Relaxed structures from a DFT study of interstitial Zn in AlSb (F-43m)

They can include metastable forms and reference structures, such as a clean host or a free molecule. Learned potentials proposed many of the starting structures, and made any amorphous part.

A periodic cell (Al27Sb27Zn, charge +2), relaxed in r2SCAN+rVV10:
55
Lattice="9.2372 0 -9.2372 0 9.2372 -9.2372 9.2372 9.2372 0" pbc="T T T"
Sb 10.805 10.699 -17.007
Sb 13.823 13.855 -16.953
Sb 16.98 16.852 -16.993
Al 15.346 12.348 -15.371
Sb 10.775 7.672 -13.855
Sb 7.692 10.749 -13.855
Sb 13.823 10.775 -13.857
Sb 10.651 13.8 -13.924
Sb 13.885 17.013 -13.903
Sb 16.931 13.848 -13.845
Zn 12.963 14.705 -12.992
Al 6.279 6.203 -12.267
Al 9.249 9.213 -12.338
Al 12.26 12.2 -12.262
Sb 10.775 4.603 -10.798
Sb 13.838 7.68 -10.795
Sb 16.976 10.699 -10.834
Sb 4.627 10.785 -10.794
Sb 7.679 13.845 -10.796
Sb 10.814 16.877 -10.833
Sb 7.72 7.766 -10.707
Sb 10.698 10.757 -10.723
Sb 13.906 13.806 -10.673
Al 9.244 6.122 -9.268
Al 12.317 9.218 -9.268
Al 9.263 18.396 -9.293
Al 6.283 2.93 -9.205
Al 3.071 6.165 -9.199
Al 6.129 9.278 -9.203
Al 9.192 12.349 -9.206
Sb 7.69 4.632 -7.71
Sb 4.624 7.702 -7.688
Sb 10.687 7.763 -7.744
Sb 13.838 10.75 -7.71
Sb 7.649 10.827 -7.67
Sb 10.787 13.835 -7.69
Al 9.184 2.926 -6.304
Al 12.244 6.205 -6.297
Al 15.509 9.236 -6.291
Al 3.093 3.072 -6.156
Al 6.136 6.144 -6.156
Al 9.183 9.277 -6.153
Al 3.063 9.208 -6.15
Al 9.253 15.362 -6.148
Sb 4.614 4.611 -4.624
Sb 7.671 7.7 -4.646
Sb 10.774 10.777 -4.646
Al 3.062 0.032 -3.077
Al 6.151 3.077 -3.101
Al 3.075 6.138 -3.088
Al 9.182 6.166 -3.091
Al 6.124 9.211 -3.099
Al 9.248 12.299 -3.091
Al 3.07 3.067 -0.028
Al 6.13 6.137 -0.032

A periodic cell (Al27Sb27Zn), relaxed in r2SCAN+rVV10:
55
Lattice="9.2372 0 -9.2372 0 9.2372 -9.2372 9.2372 9.2372 0" pbc="T T T"
Sb 13.861 13.873 -16.958
Sb 10.77 10.792 -16.927
Sb 16.932 16.94 -16.929
Al 9.25 6.177 -15.388
Al 12.298 9.238 -15.389
Sb 16.956 13.866 -13.862
Sb 10.762 7.722 -13.833
Sb 7.685 10.789 -13.848
Sb 13.843 10.756 -13.837
Zn 13.825 13.815 -13.838
Sb 10.733 13.867 -13.823
Sb 13.836 16.981 -13.848
Al 9.238 3.095 -12.301
Al 12.306 6.176 -12.302
Al 15.392 9.235 -12.292
Al 9.212 9.251 -12.298
Al 12.273 12.294 -12.269
Al 15.371 15.396 -12.306
Sb 10.759 4.651 -10.757
Sb 7.668 7.711 -10.779
Sb 13.833 7.723 -10.757
Sb 4.609 10.792 -10.762
Sb 16.929 10.793 -10.769
Sb 7.68 13.865 -10.77
Sb 10.767 16.945 -10.764
Sb 10.726 10.77 -10.724
Sb 13.821 13.864 -10.728
Al 9.23 0.01 -9.229
Al 6.155 3.087 -9.22
Al 12.302 3.093 -9.235
Al 3.059 6.179 -9.199
Al 9.223 6.195 -9.225
Al 15.393 6.18 -9.249
Al 6.152 9.253 -9.23
Al 12.3 9.256 -9.207
Al 9.223 12.34 -9.214
Sb 7.696 4.643 -7.693
Sb 4.617 7.72 -7.686
Sb 10.766 7.724 -7.673
Sb 7.713 10.777 -7.706
Sb 13.853 10.79 -7.682
Sb 10.777 13.867 -7.672
Al 6.16 0.011 -6.157
Al 9.222 3.086 -6.152
Al 6.162 12.298 -6.166
Al 3.08 3.087 -6.139
Al 6.153 6.172 -6.148
Al 12.296 6.164 -6.148
Al 9.233 9.259 -6.142
Sb 4.611 4.64 -4.605
Sb 7.689 7.719 -4.611
Sb 10.77 10.795 -4.602
Al 3.062 0.024 -3.058
Al 6.144 3.087 -3.073
Al 9.206 6.177 -3.056

A periodic cell (Al27Sb27Zn, charge -2), relaxed in r2SCAN+rVV10:
55
Lattice="9.2372 0 -9.2372 0 9.2372 -9.2372 9.2372 9.2372 0" pbc="T T T"
Sb 13.878 13.852 -16.994
Sb 10.769 10.807 -16.944
Sb 16.942 16.942 -16.937
Al 12.312 15.329 -15.399
Al 15.407 18.462 -15.407
Sb 13.856 10.744 -13.852
Sb 7.694 10.776 -13.86
Zn 13.843 13.815 -13.852
Sb 16.996 13.851 -13.883
Sb 13.853 16.952 -13.862
Sb 10.784 7.727 -13.847
Sb 10.716 13.859 -13.826
Al 9.224 9.227 -12.306
Al 6.159 12.295 -12.318
Al 12.284 12.286 -12.291
Al 15.398 15.329 -12.327
Al 12.302 18.459 -12.314
Sb 10.78 4.655 -10.774
Sb 7.675 7.686 -10.804
Sb 13.85 7.719 -10.78
Sb 4.617 10.766 -10.78
Sb 16.94 10.816 -10.77
Sb 7.681 13.863 -10.784
Sb 10.766 16.942 -10.779
Sb 10.747 10.762 -10.747
Sb 13.836 13.849 -10.72
Al 6.169 3.072 -9.205
Al 3.068 6.172 -9.212
Al 9.241 6.183 -9.235
Al 6.177 9.224 -9.25
Al 12.305 9.226 -9.226
Al 18.471 9.24 -9.241
Al 9.238 12.325 -9.233
Sb 7.703 4.655 -7.697
Sb 4.631 7.721 -7.695
Sb 10.797 7.703 -7.673
Sb 7.727 10.765 -7.72
Sb 13.862 10.773 -7.698
Sb 10.794 13.871 -7.692
Al 9.21 3.071 -6.162
Al 0.042 6.166 -6.167
Al 6.164 6.157 -6.156
Al 3.061 9.231 -6.18
Al 9.251 9.232 -6.164
Al 6.183 12.291 -6.183
Al 12.32 12.302 -6.16
Sb 4.622 4.624 -4.619
Sb 7.687 7.731 -4.625
Sb 10.784 10.784 -4.616
Al 0.035 3.074 -3.073
Al 3.079 6.157 -3.081
Al 9.186 6.168 -3.07
Al 6.181 9.23 -3.054
Al 3.072 3.065 -0.03
Al 6.173 6.168 -0.032

A periodic cell (Al27Sb27Zn, charge -1, atomic moments summing to 0.2 μB), relaxed in r2SCAN+rVV10:
55
Lattice="9.2372 0 -9.2372 0 9.2372 -9.2372 9.2372 9.2372 0" pbc="T T T"
Sb 13.862 13.873 -16.966
Sb 10.764 10.807 -16.928
Sb 16.93 16.951 -16.924
Al 9.257 6.177 -15.391
Al 12.292 9.239 -15.397
Al 12.299 15.377 -15.384
Sb 16.968 13.867 -13.865
Sb 10.767 7.729 -13.834
Sb 7.684 10.791 -13.846
Sb 13.844 10.755 -13.838
Zn 13.827 13.81 -13.842
Sb 10.719 13.869 -13.819
Sb 13.837 16.979 -13.846
Al 9.248 3.092 -12.3
Al 12.306 6.173 -12.303
Al 9.212 9.245 -12.297
Al 15.402 9.238 -12.285
Al 12.272 12.294 -12.271
Al 15.372 15.367 -12.312
Sb 10.764 4.658 -10.759
Sb 7.663 7.705 -10.788
Sb 13.837 7.727 -10.762
Sb 4.608 10.789 -10.764
Sb 16.928 10.812 -10.761
Sb 7.678 13.873 -10.768
Sb 10.76 16.953 -10.761
Sb 10.73 10.771 -10.729
Sb 13.822 13.863 -10.713
Al 15.398 6.18 -9.251
Al 9.224 0.014 -9.226
Al 6.156 3.087 -9.203
Al 12.301 3.087 -9.242
Al 3.055 6.18 -9.197
Al 9.226 6.197 -9.226
Al 6.158 9.245 -9.235
Al 12.299 9.248 -9.211
Al 9.225 12.337 -9.217
Sb 7.694 4.657 -7.688
Sb 4.618 7.726 -7.685
Sb 10.776 7.721 -7.669
Sb 7.714 10.776 -7.707
Sb 13.85 10.79 -7.682
Sb 10.777 13.874 -7.675
Al 6.158 0.009 -6.154
Al 9.21 3.086 -6.15
Al 6.167 12.302 -6.169
Al 3.074 3.085 -6.141
Al 6.154 6.173 -6.145
Al 9.237 9.252 -6.147
Sb 4.612 4.639 -4.606
Sb 7.686 7.73 -4.61
Sb 10.771 10.796 -4.602
Al 3.055 0.014 -3.056
Al 6.148 3.082 -3.068
Al 9.193 6.178 -3.053

A periodic cell (Al27Sb27Zn, charge +1, atomic moments summing to 0.5 μB), relaxed in r2SCAN+rVV10:
55
Lattice="9.2372 0 -9.2372 0 9.2372 -9.2372 9.2372 9.2372 0" pbc="T T T"
Sb 10.749 10.773 -16.946
Sb 13.837 13.855 -16.947
Sb 16.916 16.933 -16.937
Al 12.275 9.231 -15.41
Al 18.463 15.407 -15.404
Sb 7.67 10.786 -13.856
Sb 13.832 10.766 -13.853
Sb 16.925 13.856 -13.856
Sb 13.833 16.959 -13.857
Sb 10.754 7.703 -13.849
Sb 10.742 13.85 -13.845
Zn 13.826 13.825 -13.84
Al 6.171 6.197 -12.275
Al 12.297 6.163 -12.317
Al 9.208 9.243 -12.331
Al 15.388 9.229 -12.298
Al 12.247 12.261 -12.261
Al 18.463 12.305 -12.301
Sb 10.755 4.633 -10.777
Sb 13.827 7.703 -10.775
Sb 4.599 10.787 -10.781
Sb 16.921 10.775 -10.774
Sb 7.668 13.859 -10.78
Sb 13.829 13.853 -10.756
Sb 10.754 16.936 -10.775
Sb 7.698 7.732 -10.745
Sb 10.713 10.746 -10.732
Al 12.279 3.068 -9.246
Al 9.213 6.145 -9.232
Al 15.383 6.171 -9.248
Al 6.114 9.244 -9.234
Al 12.309 9.241 -9.226
Al 18.451 9.228 -9.239
Al 9.213 12.34 -9.231
Al 15.393 12.3 -9.229
Al 12.279 15.408 -9.222
Sb 7.675 4.626 -7.691
Sb 4.599 7.7 -7.692
Sb 10.727 7.729 -7.716
Sb 7.712 10.749 -7.728
Sb 13.834 10.786 -7.691
Sb 10.761 13.858 -7.687
Al 3.067 3.087 -6.151
Al 9.213 3.062 -6.173
Al 6.134 6.159 -6.153
Al 12.257 6.191 -6.191
Al 15.39 9.244 -6.174
Al 6.179 12.271 -6.2
Al 9.217 9.241 -6.134
Sb 4.597 4.629 -4.615
Sb 7.673 7.698 -4.617
Sb 10.761 10.788 -4.619
Al 6.133 3.087 -3.084
Al 9.204 6.169 -3.062
Al 12.28 9.248 -3.063

A periodic cell (Al27Sb27Zn, charge +2), relaxed in r2SCAN+rVV10:
55
Lattice="9.2372 0 -9.2372 0 9.2372 -9.2372 9.2372 9.2372 0" pbc="T T T"
Sb 10.771 10.764 -16.953
Sb 13.73 13.806 -16.975
Sb 16.949 17 -16.986
Zn 16.216 14.531 -16.268
Al 15.311 12.178 -15.324
Sb 7.703 10.774 -13.886
Sb 10.746 13.84 -13.876
Sb 13.872 16.894 -13.902
Sb 10.804 7.772 -13.781
Sb 13.756 10.736 -13.783
Sb 16.966 13.813 -13.793
Al 12.33 18.413 -12.362
Al 9.199 9.275 -12.282
Al 12.252 12.344 -12.28
Al 15.372 15.401 -12.304
Sb 10.76 4.622 -10.792
Sb 7.691 7.687 -10.782
Sb 13.742 7.771 -10.827
Sb 4.644 10.708 -10.843
Sb 16.917 10.76 -10.796
Sb 13.857 13.838 -10.783
Sb 7.648 13.855 -10.8
Sb 10.803 16.864 -10.838
Sb 10.704 10.83 -10.74
Al 9.205 6.137 -9.244
Al 6.138 9.198 -9.242
Al 12.241 9.278 -9.224
Al 15.396 12.311 -9.246
Al 9.165 12.352 -9.2
Al 12.324 15.373 -9.244
Sb 7.683 4.606 -7.71
Sb 4.608 7.672 -7.703
Sb 10.734 7.691 -7.724
Sb 7.644 10.765 -7.689
Sb 13.849 10.775 -7.73
Sb 10.774 13.853 -7.694
Al 9.225 3.073 -6.191
Al 6.144 6.133 -6.175
Al 12.253 6.178 -6.155
Al 3.078 9.22 -6.195
Al 9.196 9.207 -6.172
Al 15.364 9.258 -6.159
Al 12.319 12.294 -6.174
Al 0.132 6.218 -6.114
Sb 10.806 10.703 -4.677
Sb 4.611 4.598 -4.644
Sb 7.667 7.674 -4.638
Al 6.144 3.054 -3.12
Al 3.078 6.111 -3.109
Al 9.2 6.136 -3.109
Al 6.159 9.214 -3.1
Al 9.34 12.187 -3.072
Al 6.057 6.206 -0.15
Al 3.053 2.963 -0.131
Al 9.33 9.235 -0.124

A periodic cell (Al27Sb27Zn, charge +2), relaxed in r2SCAN+rVV10:
55
Lattice="9.2372 0 -9.2372 0 9.2372 -9.2372 9.2372 9.2372 0" pbc="T T T"
Sb 10.779 10.751 -16.953
Sb 16.895 16.931 -16.963
Sb 13.844 13.826 -16.943
Al 12.295 9.239 -15.381
Al 9.247 12.268 -15.398
Al 12.3 15.353 -15.409
Al 18.407 15.403 -15.402
Sb 10.802 7.623 -13.898
Sb 7.734 10.676 -13.897
Sb 13.863 10.758 -13.868
Sb 10.768 13.819 -13.871
Sb 16.91 13.826 -13.883
Sb 13.828 16.898 -13.879
Al 9.257 9.138 -12.354
Al 15.365 15.358 -12.354
Al 12.291 6.143 -12.271
Al 15.364 9.255 -12.273
Al 6.269 12.143 -12.28
Al 12.302 12.28 -12.345
Al 18.419 12.33 -12.29
Al 9.245 15.34 -12.333
Sb 10.773 4.572 -10.764
Sb 7.725 7.598 -10.824
Sb 13.854 7.674 -10.768
Sb 4.608 10.716 -10.776
Sb 10.79 10.692 -10.838
Sb 7.68 13.842 -10.789
Sb 13.823 13.835 -10.802
Sb 10.696 16.988 -10.826
Sb 16.887 10.805 -10.746
Al 9.184 12.161 -9.363
Al 12.254 15.434 -9.384
Al 6.256 9.197 -9.339
Al 9.242 6.108 -9.224
Al 12.292 9.186 -9.238
Al 18.424 9.258 -9.23
Al 3.088 12.283 -9.238
Al 15.346 12.329 -9.215
Al 6.133 15.362 -9.232
Sb 10.649 13.827 -7.782
Sb 7.696 4.583 -7.677
Sb 4.636 7.728 -7.721
Sb 10.764 7.657 -7.696
Sb 7.686 10.729 -7.699
Sb 13.812 10.757 -7.706
Zn 3.829 5.34 -6.869
Al 9.237 9.197 -6.175
Al 15.351 9.203 -6.17
Al 6.143 12.291 -6.183
Al 6.292 6.167 -6.081
Al 12.212 12.187 -6.15
Sb 10.695 10.746 -4.571
Sb 4.655 4.544 -4.5
Sb 7.72 7.742 -4.54
Al 12.319 9.211 -3.116

A periodic cell (Al27Sb27Zn, charge +1, atomic moments summing to 0.4 μB), relaxed in r2SCAN+rVV10:
55
Lattice="9.2372 0 -9.2372 0 9.2372 -9.2372 9.2372 9.2372 0" pbc="T T T"
Sb 13.844 13.852 -16.95
Sb 16.918 16.933 -16.955
Sb 10.753 10.764 -16.937
Al 12.28 9.241 -15.378
Al 15.37 12.312 -15.411
Sb 7.673 10.775 -13.867
Sb 13.847 10.774 -13.869
Sb 10.743 13.842 -13.868
Sb 17.007 13.811 -13.94
Sb 13.846 16.917 -13.901
Sb 10.757 7.691 -13.848
Al 15.466 15.297 -12.422
Al 12.304 6.159 -12.316
Al 9.219 9.249 -12.337
Al 15.38 9.236 -12.325
Al 12.284 12.298 -12.35
Zn 4.725 7.692 -10.96
Sb 10.763 4.621 -10.784
Sb 7.682 7.685 -10.787
Sb 13.841 7.702 -10.788
Sb 4.604 10.787 -10.768
Sb 10.758 10.774 -10.785
Sb 16.922 10.778 -10.799
Sb 13.861 13.835 -10.821
Sb 7.678 13.858 -10.78
Sb 10.733 16.942 -10.802
Al 3.09 6.181 -9.268
Al 15.375 6.161 -9.252
Al 12.303 9.235 -9.253
Al 9.245 12.339 -9.26
Al 12.276 3.077 -9.224
Al 9.218 6.126 -9.221
Al 18.445 9.245 -9.243
Al 6.18 9.278 -9.159
Al 15.397 12.303 -9.243
Sb 7.671 4.607 -7.692
Sb 4.612 7.705 -7.66
Sb 10.759 7.702 -7.711
Sb 7.735 10.815 -7.683
Sb 13.838 10.778 -7.719
Sb 10.792 13.873 -7.733
Al 3.087 3.103 -6.19
Al 9.214 3.062 -6.169
Al 12.269 6.12 -6.182
Al 9.235 9.225 -6.157
Al 15.396 9.25 -6.189
Al 9.262 15.415 -6.208
Al 6.151 6.137 -6.138
Sb 10.766 10.815 -4.664
Sb 4.6 4.612 -4.607
Sb 7.683 7.707 -4.628
Al 0.006 3.07 -3.076
Al 6.155 3.077 -3.087
Al 9.205 6.141 -3.103
Al 12.258 9.272 -3.122

A periodic cell (Al27Sb27Zn), relaxed in r2SCAN+rVV10:
55
Lattice="9.2372 0 -9.2372 0 9.2372 -9.2372 9.2372 9.2372 0" pbc="T T T"
Sb 10.79 10.737 -16.965
Sb 13.862 13.826 -16.978
Sb 16.958 16.911 -16.973
Al 9.266 12.288 -15.437
Al 12.339 15.371 -15.427
Al 15.42 18.453 -15.431
Sb 10.767 7.668 -13.87
Sb 7.722 10.759 -13.896
Sb 13.862 10.819 -13.899
Sb 10.795 13.832 -13.894
Sb 16.954 13.831 -13.891
Sb 13.879 16.916 -13.894
Al 9.272 15.38 -12.357
Al 15.412 15.371 -12.354
Al 12.345 18.456 -12.351
Al 9.243 9.225 -12.338
Al 6.2 12.279 -12.332
Al 12.325 12.316 -12.338
Sb 16.915 10.707 -10.861
Sb 10.74 4.549 -10.774
Sb 7.726 7.665 -10.821
Sb 13.844 7.659 -10.758
Sb 4.643 10.757 -10.803
Sb 10.798 10.758 -10.806
Sb 7.727 13.849 -10.812
Sb 13.879 13.836 -10.804
Sb 10.794 16.929 -10.813
Al 9.243 6.125 -9.257
Al 6.214 9.225 -9.296
Al 3.085 12.274 -9.259
Al 9.262 12.302 -9.271
Al 15.423 12.267 -9.301
Al 6.176 15.36 -9.259
Al 12.338 15.386 -9.284
Al 12.324 9.224 -9.246
Sb 7.722 4.556 -7.755
Sb 4.671 7.68 -7.78
Sb 10.803 7.666 -7.737
Sb 7.726 10.766 -7.73
Sb 13.884 10.763 -7.731
Sb 10.806 13.846 -7.737
Al 6.179 6.085 -6.209
Al 3.119 9.209 -6.195
Al 9.277 9.211 -6.213
Al 6.18 12.313 -6.205
Al 12.321 12.278 -6.199
Al 9.251 15.362 -6.195
Sb 7.759 7.659 -4.691
Sb 10.791 10.745 -4.652
Sb 4.636 4.546 -4.643
Zn 4.553 7.567 -4.649
Al 6.126 9.157 -3.172
Al 3.056 6.076 -3.055
Al 9.228 12.264 -3.117
Al 9.239 9.22 -0.049

A periodic cell (Al64Sb64Zn, charge +1, atomic moments summing to 0.5 μB), relaxed in r2SCAN+rVV10:
129
Lattice="-12.3163 0 12.3163 0 12.3163 12.3163 -12.3163 12.3163 0" pbc="T T T"
Al -0.008 -0.001 0.007
Al -6.137 6.138 0.023
Al -9.258 9.253 0.022
Al -6.148 3.075 3.077
Al -0.005 3.066 3.073
Al -3.078 6.14 3.081
Al -9.235 6.156 3.087
Al -12.316 9.235 3.082
Al -6.161 9.228 3.09
Al -9.245 12.309 3.083
Sb -4.621 4.612 4.623
Sb -7.696 7.688 4.624
Sb -10.774 10.766 4.622
Sb -13.855 13.846 4.617
Al -6.14 0.017 6.14
Al -3.075 3.074 6.15
Al -0.019 6.135 6.143
Al -15.375 9.253 6.139
Al -9.258 15.374 6.138
Al -9.23 3.079 6.159
Al -12.303 6.154 6.156
Al -6.159 6.152 6.16
Al -9.234 9.229 6.157
Al -3.089 9.226 6.162
Al -12.313 12.309 6.152
Al -6.161 12.301 6.161
Sb -7.695 4.614 7.695
Sb -10.769 7.69 7.695
Sb -4.623 7.688 7.698
Sb -13.845 10.774 7.702
Sb -7.697 10.763 7.697
Sb -10.778 13.846 7.703
Sb -16.929 13.86 7.697
Sb -13.863 16.928 7.702
Al -12.316 3.078 9.243
Al -6.159 3.079 9.231
Al -9.232 6.152 9.231
Al -3.086 6.154 9.236
Al -12.304 9.23 9.231
Al -6.157 9.228 9.234
Al -15.383 12.325 9.227
Al -9.233 12.304 9.232
Al -3.082 12.308 9.243
Al -12.332 15.376 9.232
Al -9.256 0.024 9.255
Al -15.372 6.139 9.255
Al -18.436 9.278 9.276
Al -0.02 9.251 9.26
Al -6.138 15.374 9.258
Al -9.286 18.423 9.291
Sb -10.77 4.616 10.768
Sb -13.845 7.703 10.78
Sb -7.696 7.69 10.768
Sb -16.905 10.81 10.809
Sb -10.774 10.772 10.772
Sb -4.621 10.765 10.773
Sb -7.704 13.847 10.778
Sb -20.008 13.865 10.782
Sb -13.86 13.851 10.787
Sb -16.935 16.925 10.771
Sb -10.817 16.896 10.817
Sb -13.864 20.004 10.778
Al -9.244 3.078 12.316
Al -12.312 6.144 12.311
Al -6.157 6.154 12.303
Al -15.381 9.232 12.33
Al -9.233 9.23 12.302
Al -3.081 9.235 12.315
Al -18.485 12.325 12.332
Al -12.311 12.309 12.312
Al -6.152 12.309 12.311
Al -15.4 15.395 12.316
Al -9.231 15.378 12.333
Al -3.074 15.381 12.319
Al -12.333 18.479 12.334
Sb -10.78 7.703 13.843
Sb -7.704 10.774 13.844
Sb -20.007 16.931 13.845
Sb -16.937 20.005 13.846
Sb -13.854 4.61 13.85
Sb -16.927 7.701 13.866
Sb -20.009 10.773 13.868
Sb -13.853 10.787 13.862
Sb -23.091 13.849 13.854
Sb -4.619 13.846 13.854
Sb -16.929 13.852 13.857
Sb -10.785 13.85 13.861
Sb -13.859 16.926 13.859
Sb -7.7 16.93 13.864
Sb -10.778 20.006 13.865
Sb -13.855 23.082 13.854
Al -9.255 6.138 15.371
Al -12.327 9.226 15.386
Al -6.14 9.252 15.374
Al -15.402 12.311 15.403
Al -9.227 12.323 15.384
Al -3.071 12.313 15.387
Al -18.483 15.38 15.383
Al -12.315 15.396 15.4
Al -15.384 18.481 15.383
Sb -13.863 7.696 16.933
Sb -16.936 10.768 16.938
Sb -10.808 10.808 16.907
Sb -20.009 13.845 16.935
Sb -13.855 13.851 16.929
Sb -7.696 13.86 16.928
Sb -23.099 16.931 16.927
Sb -16.901 16.9 16.9
Sb -10.77 16.927 16.935
Sb -20.014 20.01 16.908
Sb -13.847 20.005 16.936
Sb -16.93 23.097 16.929
Al -9.274 9.275 18.438
Al -18.429 18.43 18.429
Al -12.332 12.323 18.487
Al -15.383 15.38 18.482
Sb -13.866 10.769 20.011
Sb -16.935 13.844 20.009
Sb -10.782 13.865 20.007
Sb -20.015 16.911 20.016
Sb -13.847 16.932 20.007
Sb -23.117 20.009 20.019
Zn -20.02 19.986 20.026
Sb -16.908 20.012 20.014
Sb -20.015 23.123 20.016
Sb -13.854 13.848 23.089
Sb -16.928 16.931 23.099
Sb -20.015 20.012 23.121
Sb -23.097 23.099 23.098

A periodic cell (Al64Sb64Zn, charge +2), relaxed in r2SCAN+rVV10:
129
Lattice="-12.3163 0 12.3163 0 12.3163 12.3163 -12.3163 12.3163 0" pbc="T T T"
Al -6.036 6.034 0.048
Al -9.258 9.261 0.053
Al -0.003 3.047 3.051
Al -6.139 3.065 3.072
Al -3.072 6.134 3.071
Al -9.224 6.159 3.087
Al -12.314 9.243 3.095
Al -6.158 9.227 3.087
Al -9.243 12.317 3.096
Sb -4.614 4.608 4.613
Sb -7.689 7.69 4.622
Sb -10.771 10.772 4.631
Sb -13.848 13.84 4.611
Al -6.039 0.039 6.036
Al -0.05 6.033 6.033
Al -3.074 3.064 6.138
Al -6.151 6.149 6.15
Al -9.227 3.085 6.157
Al -12.296 6.153 6.154
Al -15.366 9.232 6.164
Al -9.231 9.229 6.158
Al -3.087 9.227 6.157
Al -12.314 12.31 6.16
Al -6.155 12.297 6.154
Al -9.238 15.365 6.162
Sb -7.69 4.619 7.689
Sb -10.766 7.691 7.692
Sb -4.623 7.691 7.687
Sb -13.845 10.773 7.707
Sb -7.695 10.766 7.691
Sb -16.926 13.849 7.703
Sb -10.777 13.843 7.706
Sb -13.86 16.92 7.699
Al -12.317 3.091 9.242
Al -6.159 3.085 9.225
Al -15.364 6.159 9.237
Al -9.229 6.156 9.228
Al -3.088 6.159 9.223
Al -12.302 9.228 9.231
Al -6.16 9.23 9.229
Al -15.371 12.323 9.235
Al -9.234 12.299 9.231
Al -3.096 12.318 9.24
Al -12.322 15.376 9.231
Al -6.165 15.367 9.236
Al -9.26 0.051 9.258
Al -18.346 9.281 9.284
Al -0.054 9.262 9.257
Al -9.282 18.353 9.281
Sb -10.771 4.626 10.767
Sb -13.842 7.701 10.777
Sb -7.697 7.695 10.764
Sb -16.907 10.84 10.84
Sb -10.781 10.776 10.769
Sb -4.631 10.773 10.769
Sb -7.708 13.844 10.774
Sb -20.008 13.875 10.78
Sb -13.859 13.864 10.79
Sb -16.929 16.929 10.762
Sb -10.84 16.913 10.837
Sb -13.877 20.008 10.778
Al -9.245 3.091 12.314
Al -12.311 6.152 12.31
Al -6.158 6.156 12.293
Al -15.373 9.231 12.322
Al -9.238 9.234 12.296
Al -3.096 9.243 12.312
Al -12.314 12.313 12.309
Al -6.161 12.311 12.31
Al -15.403 15.405 12.321
Al -9.234 15.376 12.32
Al -3.052 15.363 12.317
Al -18.493 12.356 12.354
Al -12.354 18.499 12.353
Sb -13.847 4.609 13.845
Sb -10.777 7.704 13.84
Sb -7.709 10.774 13.841
Sb -23.079 13.838 13.84
Sb -4.613 13.841 13.846
Sb -20.004 16.938 13.842
Sb -16.941 20.003 13.842
Sb -13.839 23.074 13.838
Sb -16.922 7.702 13.857
Sb -20.006 10.785 13.877
Sb -13.86 10.792 13.857
Sb -16.936 13.879 13.876
Sb -10.793 13.862 13.855
Sb -13.876 16.938 13.874
Sb -7.702 16.92 13.857
Sb -10.78 20.008 13.876
Al -9.238 6.16 15.361
Al -12.324 9.232 15.37
Al -6.166 9.233 15.363
Al -15.401 12.324 15.4
Al -9.236 12.323 15.368
Al -18.485 15.412 15.409
Al -12.322 15.404 15.399
Al -15.41 18.487 15.408
Al -15.369 24.626 15.366
Sb -13.858 7.702 16.92
Sb -16.927 10.767 16.926
Sb -10.841 10.84 16.904
Sb -20.002 13.848 16.94
Sb -13.877 13.88 16.934
Sb -7.705 13.851 16.923
Sb -23.053 16.885 16.885
Sb -10.764 16.927 16.926
Sb -20.02 20.013 16.921
Sb -13.844 20.002 16.939
Sb -16.889 23.045 16.887
Sb -16.953 16.955 16.951
Al -9.287 9.282 18.343
Al -12.355 12.355 18.491
Al -15.411 15.412 18.483
Al -18.49 18.49 18.489
Sb -13.877 10.785 20.004
Sb -16.942 13.848 20.001
Sb -10.783 13.874 20.005
Sb -20.019 16.925 20.016
Sb -13.845 16.937 20.002
Sb -23.199 19.984 19.974
Sb -16.923 20.013 20.019
Sb -19.983 23.187 19.981
Zn -20.91 20.895 20.904
Sb -13.84 13.837 23.078
Sb -16.887 16.885 23.052
Sb -23.075 23.075 23.075
Sb -19.976 19.985 23.196
Al -24.626 24.623 24.625
